Relaxed structures: GdSbO4

In GdSbO4, a fraction x of the Gd atoms was replaced by Mn. Every composition used one cell of 12 atoms with 2 of these sites, and the atoms and the lattice relaxed.

GdSbO4 (P2/c), spin-polarized, relaxed in r2SCAN:
{"group": "P2/c", "cell": {"a": 5.209, "b": 5.584, "c": 5.375, "beta": 97.44}, "sites": [["Gd", "2e", 0, 0.2145, 0.75], ["O", "4g", 0.2477, 0.0977, 0.1082], ["O", "4g", 0.2801, 0.4279, 0.5187], ["Sb", "2f", 0.5, 0.3256, 0.25]]}

GdSbO4 (P2/c), spin-polarized, relaxed in HISS:
{"group": "P2/c", "cell": {"a": 5.175, "b": 5.598, "c": 5.331, "beta": 96.82}, "sites": [["Gd", "2e", 0, 0.2098, 0.75], ["O", "4g", 0.2481, 0.1057, 0.1115], ["O", "4g", 0.2865, 0.4234, 0.5264], ["Sb", "2f", 0.5, 0.3294, 0.25]]}

GdSbO4 (P2/c), spin-polarized, relaxed in HSE06:
{"group": "P2/c", "cell": {"a": 5.193, "b": 5.629, "c": 5.362, "beta": 96.98}, "sites": [["Gd", "2e", 0, 0.2094, 0.75], ["O", "4g", 0.247, 0.1047, 0.1106], ["O", "4g", 0.2845, 0.4234, 0.5263], ["Sb", "2f", 0.5, 0.3294, 0.25]]}

GdMnSb2O8 (P2), spin-polarized, unstable to distortion according to a learned potential, relaxed in HISS:
{"group": "P2", "cell": {"a": 4.93, "b": 5.618, "c": 5.172, "beta": 96.38}, "sites": [["Gd", "1a", 0, 0.7975, 0], ["Mn", "1b", 0, 0.1561, 0.5], ["O", "2e", 0.2295, 0.1265, 0.8218], ["O", "2e", 0.2445, 0.8981, 0.3646], ["O", "2e", 0.2704, 0.4041, 0.2945], ["O", "2e", 0.305, 0.5978, 0.7993], ["Sb", "1c", 0.5, 0.3329, 0], ["Sb", "1d", 0.5, 0.6606, 0.5]]}

GdMnSb2O8 (P2), spin-polarized, unstable to distortion according to a learned potential, relaxed in HSE06:
{"group": "P2", "cell": {"a": 4.963, "b": 5.647, "c": 5.203, "beta": 96.71}, "sites": [["Gd", "1a", 0, 0.7961, 0], ["Mn", "1b", 0, 0.1544, 0.5], ["O", "2e", 0.2286, 0.1244, 0.8218], ["O", "2e", 0.2443, 0.8997, 0.3629], ["O", "2e", 0.269, 0.4053, 0.2927], ["O", "2e", 0.3027, 0.5982, 0.7982], ["Sb", "1c", 0.5, 0.3333, 0], ["Sb", "1d", 0.5, 0.6609, 0.5]]}

MnSbO4 (P2/c), spin-polarized, relaxed in r2SCAN:
{"group": "P2/c", "cell": {"a": 4.621, "b": 5.683, "c": 5.007, "beta": 93.53}, "sites": [["Mn", "2e", 0, 0.1567, 0.75], ["O", "4g", 0.2293, 0.1156, 0.0733], ["O", "4g", 0.2727, 0.3891, 0.5694], ["Sb", "2f", 0.5, 0.3389, 0.25]]}

MnSbO4 (P2/c), spin-polarized, relaxed in HISS:
{"group": "P2/c", "cell": {"a": 4.588, "b": 5.648, "c": 4.96, "beta": 93.8}, "sites": [["Mn", "2e", 0, 0.1552, 0.75], ["O", "4g", 0.2303, 0.1194, 0.0737], ["O", "4g", 0.2758, 0.3893, 0.568], ["Sb", "2f", 0.5, 0.3404, 0.25]]}

MnSbO4 (P2/c), spin-polarized, relaxed in HSE06:
{"group": "P2/c", "cell": {"a": 4.616, "b": 5.686, "c": 4.987, "beta": 93.91}, "sites": [["Mn", "2e", 0, 0.1552, 0.75], ["O", "4g", 0.2298, 0.1181, 0.0731], ["O", "4g", 0.2744, 0.3891, 0.5679], ["Sb", "2f", 0.5, 0.3405, 0.25]]}
